Relaxed structures: CdIn2O4

One point defect at a time was put into CdIn2O4: O vacancy; In vacancy; In interstitial. The perfect cell has 28 atoms. Its lattice was held, and the atoms relaxed.

A neutral O vacancy in CdIn2O4 (Fd-3m), 28-atom cell, relaxed in PBE (VASP):
27
Lattice="0 4.6659 -4.6659 0 4.6659 4.6659 9.3318 0 0" pbc="T T T"
O 1.046 3.639 -3.604
In 8.147 3.516 -3.492
O 8.045 3.387 -1.279
O 1.331 6 -1.263
In 5.83 3.483 -1.183
In 3.528 5.816 -1.176
In 8.147 1.174 -1.15
O 1.046 1.062 -1.027
O 3.618 3.629 -1.037
O 5.719 5.705 -1.039
Cd 0.01 4.679 0.014
O 5.719 3.627 1.039
O 3.627 5.703 1.037
O 8.306 1.061 1.061
In 1.174 1.182 1.182
In 3.528 3.49 1.15
In 5.846 5.838 1.172
O 3.39 1.296 1.296
O 1.331 3.403 1.334
O 8.056 5.967 1.301
O 5.935 8.05 1.267
Cd 6.994 2.34 2.34
Cd 2.345 6.993 2.327
O 5.935 5.932 3.384
In 1.159 3.528 3.528
O 8.305 3.629 3.629
Cd 4.485 4.474 4.474

A neutral In vacancy in CdIn2O4 (Fd-3m), 28-atom cell, spin-polarized, relaxed in PBE (VASP):
{"group": "P2/m", "cell": {"a": 6.599, "b": 6.599, "c": 9.332, "beta": 90.0}, "sites": [["Cd", "2m", 0.2469, 0, 0.6246], ["Cd", "2n", 0.2482, 0.5, 0.8678], ["In", "1a", 0, 0, 0], ["In", "1f", 0, 0.5, 0.5], ["In", "1h", 0.5, 0.5, 0.5], ["In", "4o", 0.2523, 0.2489, 0.2481], ["O", "2m", 0.0263, 0, 0.2385], ["O", "2m", 0.4644, 0, 0.2594], ["O", "2n", 0.028, 0.5, 0.2682], ["O", "2n", 0.4743, 0.5, 0.2627], ["O", "4o", 0.2156, 0.245, 0.0167], ["O", "4o", 0.2501, 0.2776, 0.4874]]}

A neutral In interstitial in CdIn2O4 (Fd-3m), 28-atom cell, relaxed in PBE (VASP):
29
Lattice="0 4.6659 -4.6659 0 4.6659 4.6659 9.3318 0 0" pbc="T T T"
O 8.022 3.327 -1.368
In 5.832 3.427 -1.268
O 1.25 5.928 -1.312
In 3.419 5.763 -1.182
O 3.66 3.573 -1.122
O 5.694 5.674 -1.105
Cd 9.304 4.61 -0.084
O 8.32 0.97 0.941
O 5.694 3.59 0.979
O 3.641 5.684 0.989
O 1.121 8.281 0.983
In 3.419 3.513 1.068
In 5.854 5.791 1.096
In 8.306 8.064 1.122
In 1.105 1.18 1.151
O 1.25 3.383 1.233
O 8.068 5.905 1.21
O 6.005 7.992 1.151
O 3.242 1.341 1.312
In 6.264 1.318 1.289
Cd 2.346 6.961 2.267
O 3.369 3.298 3.269
Cd 6.215 3.308 3.279
O 6.005 5.846 3.297
In 1.158 3.46 3.431
In 8.306 5.817 3.369
O 8.333 3.625 3.596
O 1.121 5.678 3.586
Cd 4.219 4.675 4.646
